Triclinic HfZrTa4Al2C8 from first principles

HfZrTa4Al2C8 was derived from HfTa2AlC4 (C2/m; itself made from HfTiC2 by substitution) by rearranging the Hf and Ta atoms into a pattern of space group P1, then replacing 50% of the Hf by Zr in an ordered pattern.

Structure relaxed by r2SCAN in the program VASP. Relaxed separately: PBEsol (VASP) and the machine-learned potential MACE-MPA-0.

Computing times, on virtual CPUs of a shared Intel Xeon server
Method | k-points | One run
r2SCAN (VASP) | 6×6×6 | 4.2 min on 8 CPUs
PBEsol (VASP) | 6×6×6 | 2.5 min on 6 CPUs
MACE-MPA-0 | n/a | under 1 s on 1 CPU
One run is the wall time to compute the 16-atom cell from scratch, at fixed geometry with those k-points, plus any analysis of its bands, orbitals and charges, which differs between methods.

The formation energy's elemental references include diamond-cubic C. The density of states is a broadened average over interpolated bands, and can be 20% or more from the value at the Fermi level itself.

The crystal is triclinic (P1). Its primitive cell in fractional coordinates:
a, b, c = 5.475, 6.329, 6.332 Å; α, β, γ = 59.92°, 89.73°, 106.5°
C 0.2523 0.2486 0.1255
C 0.2525 0.7512 0.622
C 0.752 0.2495 0.8622
C 0.7579 0.7449 0.3763
C 0.2493 0.7509 0.1266
C 0.2452 0.2501 0.6268
C 0.7447 0.7556 0.8738
C 0.7481 0.2492 0.3847
Al 0.0013 0.9997 0.0032
Al 0.9986 0.5015 0.4992
Zr 0.9967 0.4996 0.9999
Ta 0.001 0.0013 0.5024
Ta 0.4918 0.4949 0.7487
Ta 0.5055 0.5043 0.25
Ta 0.5022 0.0012 0.7509
Hf 0.501 0.9977 0.2479

Method | Formation energy (eV/atom) | Volume per atom (Å³) | Bulk modulus (GPa) | Density of states within 0.4 eV of E_F (states/eV per atom)
r2SCAN | −0.587 | 11.20 | n/a | 0.17
PBEsol | −0.486 | 11.03 | n/a | 0.19
MACE-MPA-0 | −0.448 | 11.35 | 285 | n/a

It has no band gap in r2SCAN, and the states at the Fermi level are mainly Ta d and C p.

At 0 K, MACE-MPA-0 finds no imaginary vibration in a supercell of 32 atoms.